ZnTeO4 (Pnma)

This crystal was built from ZnSO4 (Pnma) by replacing S by Te.

Method
The geometry is from PBE (VASP, 520 eV cutoff) under symmetry constraints. Single-point runs followed with the hybrid HSE03 (VASP) and mBJ (VASP). Values from the machine-learned potential MACE-MPA-0 follow a separate relaxation.

Computing times, on virtual CPUs of a shared server
Method | k-points | One run
PBE (VASP) | 2×3×4 | 3.1 min on 2 CPUs
mBJ (VASP) | 2×3×4 | 5.2 min on 4 CPUs
HSE03 (VASP) | 1×2×2 | 6 min on 4 CPUs
MACE-MPA-0 | n/a | under 1 s on 1 CPU
One run is the wall time to compute the 24-atom cell from scratch, at fixed geometry with those k-points, plus any analysis of its bands, orbitals and charges, which differs between methods.

Spin-orbit coupling is left out of the properties listed below, though the crystal holds Te.

Structure
{"space_group": "Pnma (No. 62)", "abc_angstrom": [9.749, 6.798, 5.103], "angles": [90, 90, 90], "sites": [["O", "8d", 0.1339, 0.0236, 0.2998], ["O", "4c", 0.1149, 0.25, 0.8007], ["O", "4c", 0.3815, 0.25, 0.401], ["Te", "4c", 0.1915, 0.25, 0.4674], ["Zn", "4a", 0, 0, 0]]}

Zn has 6 O at 2.02 to 2.28 Å; Te has 4 O at 1.85 to 1.88 Å.

Properties
Property | Method and value
Band gap (eV) | PBE gives 1.08, HSE03 gives 2.48, mBJ gives 2.87
Formation energy (eV/atom) | PBE gives −0.978, MACE-MPA-0 gives −1.140
Volume per atom (Å³) | PBE gives 14.09, MACE-MPA-0 gives 14.34
Bulk modulus (GPa) | MACE-MPA-0 gives 48
Harmonic-mean electron mass (m_e) | PBE gives 0.364
Harmonic-mean hole mass (m_e) | PBE gives 2.12

In PBE the gap is direct; the valence edge is mainly O p and Zn d. In GPAW, PBE gives a band gap of 1.22 eV.

Stability
At 0 K, PBE finds no imaginary vibration at the zone centre, though MACE-MPA-0 finds it unstable, with imaginary vibration at the zone centre (down to 51i cm⁻¹).